Tetragonal ZrIrAs from first principles

This crystal was modelled from ZrIrAs (F-43m) by rearranging the As and Zr atoms into a pattern of space group P4/nmm.

r2SCAN: meta-GGA DFT (our DFT code), gave the structure
HSE06: hybrid DFT (our DFT code), relaxed for itself
PBEsol: plane-wave DFT (VASP), relaxed for itself
RPA@r2SCAN: random-phase approximation (VASP), at the r2SCAN geometry

Computing times, on virtual CPUs of a shared AMD EPYC server
Method | k-points | One run
r2SCAN (our DFT code) | 9×9×7 | 42 s on 1 CPU
r2SCAN (VASP) | 9×9×7 | not given
PBEsol (VASP) | 9×9×7 | not given
r2SCAN (our DFT code, second run) | 9×9×7 | 32 s on 1 CPU
OFR2 (VASP) | 9×9×7 | not given
HISS (our DFT code) | 7×7×6 | 64 s on 4 CPUs
HSE06 (our DFT code) | 7×7×6 | 53 s on 4 CPUs
RPA@r2SCAN (VASP) | n/a | not given
One run is the wall time to compute the 6-atom cell from scratch, at fixed geometry with those k-points, plus any analysis of its bands, orbitals and charges, which differs between methods. The RPA's time for a cell covers about twenty starts of its program, on the primitive cell and several k-meshes, which count as one run.

The RPA's numerical error is about 5 meV per atom in a crystal with a clear gap and 15 in one without, or at times three times that, so it doesn't resolve smaller differences. HSE06 tends to make a metal's bands too wide and its moments too large, so a GGA is often nearer to measurement. The density of states is a broadened average over interpolated bands, and can be 20% or more from the value at the Fermi level itself.

The crystal is tetragonal (P4/nmm). Its primitive cell in POSCAR format:
ZrIrAs
1.0
0 3.2417 3.2417
0 3.2417 -3.2417
-5.7319 0 0
As Zr Ir
2 2 2
Direct
0 0 0.5
0.5 0.5 0.5
0.5 0.5 0
0 0 0
0.5 0 0.262
0 0.5 0.738

At 0 K, PBEsol in our DFT code finds no imaginary vibration at the zone centre, though HSE06 finds it unstable, with imaginary vibration at the zone centre (down to 56i cm⁻¹).

Method | Formation energy (eV/atom) | Volume per atom (Å³) | Density of states at E_F (states/eV per atom)
r2SCAN | −0.596 | 20.08 | 0.56
HSE06 | −0.639 | 19.78 | 0.34
PBEsol | −0.505 | 19.71 | 0.67
RPA@r2SCAN | −0.505 | n/a | n/a

It has no band gap in r2SCAN. It has none in HISS or HSE06 either.